Relaxed structures: Cs2PbSnBr6

A uniaxial stress strained Cs2PbSnBr6 along [100]. Positive strain is tensile. The atoms and the rest of the lattice relaxed, so that the only stress is the imposed one.

Cs2PbSnBr6 (P4/mmm), +1.2% uniaxial strain along [100], relaxed in PBE (GPAW):
{"group": "Pmmm", "cell": {"a": 5.949, "b": 6.03, "c": 11.89}, "sites": [["Br", "1b", 0.5, 0, 0], ["Br", "1d", 0.5, 0, 0.5], ["Br", "1e", 0, 0.5, 0], ["Br", "1g", 0, 0.5, 0.5], ["Br", "2q", 0, 0, 0.2467], ["Cs", "2t", 0.5, 0.5, 0.2462], ["Pb", "1c", 0, 0, 0.5], ["Sn", "1a", 0, 0, 0]]}

Cs2PbSnBr6 (P4/mmm), +2.4% uniaxial strain along [100], relaxed in PBE (GPAW):
{"group": "Pmmm", "cell": {"a": 5.939, "b": 6.101, "c": 11.871}, "sites": [["Br", "1b", 0.5, 0, 0], ["Br", "1d", 0.5, 0, 0.5], ["Br", "1e", 0, 0.5, 0], ["Br", "1g", 0, 0.5, 0.5], ["Br", "2q", 0, 0, 0.2467], ["Cs", "2t", 0.5, 0.5, 0.2461], ["Pb", "1c", 0, 0, 0.5], ["Sn", "1a", 0, 0, 0]]}

Cs2PbSnBr6 (P4/mmm), +3.6% uniaxial strain along [100], relaxed in PBE (GPAW):
{"group": "Pmmm", "cell": {"a": 5.93, "b": 6.173, "c": 11.853}, "sites": [["Br", "1b", 0.5, 0, 0], ["Br", "1d", 0.5, 0, 0.5], ["Br", "1e", 0, 0.5, 0], ["Br", "1g", 0, 0.5, 0.5], ["Br", "2q", 0, 0, 0.2467], ["Cs", "2t", 0.5, 0.5, 0.246], ["Pb", "1c", 0, 0, 0.5], ["Sn", "1a", 0, 0, 0]]}

Cs2PbSnBr6 (P4/mmm), +3.6% uniaxial strain along [100], other dimensions held, relaxed in PBE (GPAW):
{"group": "Pmmm", "cell": {"a": 5.958, "b": 6.173, "c": 11.909}, "sites": [["Br", "1b", 0.5, 0, 0], ["Br", "1d", 0.5, 0, 0.5], ["Br", "1e", 0, 0.5, 0], ["Br", "1g", 0, 0.5, 0.5], ["Br", "2q", 0, 0, 0.2466], ["Cs", "2t", 0.5, 0.5, 0.2458], ["Pb", "1c", 0, 0, 0.5], ["Sn", "1a", 0, 0, 0]]}
